Ta5V2C7 (R-3m)

The starting structure is that of TaC (Fm-3m), with 2/7 of the Ta replaced by V in one ordered arrangement.

Method
The geometry is from r2SCAN (our DFT code, 500 eV cutoff) under symmetry constraints. Values from PBEsol (our DFT code), the machine-learned potential MACE-MPA-0 and the hybrid HSE06 (our DFT code) follow a separate relaxation.

Computing times, on virtual CPUs of a shared AMD EPYC server
Method | k-points | One run
r2SCAN (our DFT code) | 11×11×11 | 2.3 min on 1 CPU
r2SCAN (VASP) | 11×11×11 | not given
PBEsol (our DFT code) | 11×11×11 | 94 s on 1 CPU
r2SCAN+SOC (our DFT code) | 11×11×11 | 1.8 min on 4 CPUs
HSE06 (our DFT code) | 10×10×10 | 51 s on 16 CPUs
MACE-MPA-0 | n/a | under 1 s on 1 CPU
One run is the wall time to compute the 14-atom cell from scratch, at fixed geometry with those k-points, plus any analysis of its bands, orbitals and charges, which differs between methods.

The formation energy's elemental references include diamond-cubic C. HSE06 tends to make a metal's bands too wide and its moments too large, so a GGA is often nearer to measurement. The density of states is a broadened average over interpolated bands, and can be 20% or more from the value at the Fermi level itself.

Structure
Trigonal, R-3m (No. 166, hexagonal axes), with a = 3.113 Å, c = 52.718 Å
C 6c (0, 0, 0.2160), 3b (0, 0, 1/2), 6c (0, 0, 0.0684), 6c (0, 0, 0.3574)
V 6c (0, 0, 0.2866)
Ta 6c (0, 0, 0.4254), 6c (0, 0, 0.1425), 3a (0, 0, 0)

Properties
Property | r2SCAN | PBEsol | MACE-MPA-0 | HSE06
Formation energy (eV/atom) | −0.673 | −0.614 | −0.565 | −0.663
Bulk modulus (GPa) | n/a | 332 | 339 | n/a
Density of states within 0.4 eV of E_F (states/eV per atom) | 0.37 | 0.38 | n/a | 0.29
Shear modulus (GPa) | n/a | 221 | 201 | n/a

Stability
At 0 K, PBEsol finds no imaginary vibration at the zone centre.